Relaxed structures: SnWSe4

In SnWSe4 at 4 GPa, every Se atom was replaced by S or Te. Each began in the structure of SnWSe4, and the atoms and the lattice relaxed at 4 GPa within its symmetry.

SnWS4 (P2/m), at 4 GPa, relaxed in rev-vdW-DF2 (VASP):
{"group": "P2/m", "cell": {"a": 5.264, "b": 3.395, "c": 6.505, "beta": 93.11}, "sites": [["S", "2m", 0.2656, 0, 0.3527], ["S", "2n", 0.2755, 0.5, 0.8005], ["Sn", "1a", 0, 0, 0], ["W", "1f", 0, 0.5, 0.5]]}

SnWTe4 (P2/m), at 4 GPa, relaxed in rev-vdW-DF2 (VASP):
{"group": "P2/m", "cell": {"a": 5.954, "b": 3.617, "c": 7.511, "beta": 96.02}, "sites": [["Sn", "1a", 0, 0, 0], ["Te", "2m", 0.2707, 0, 0.3539], ["Te", "2n", 0.2907, 0.5, 0.7987], ["W", "1f", 0, 0.5, 0.5]]}
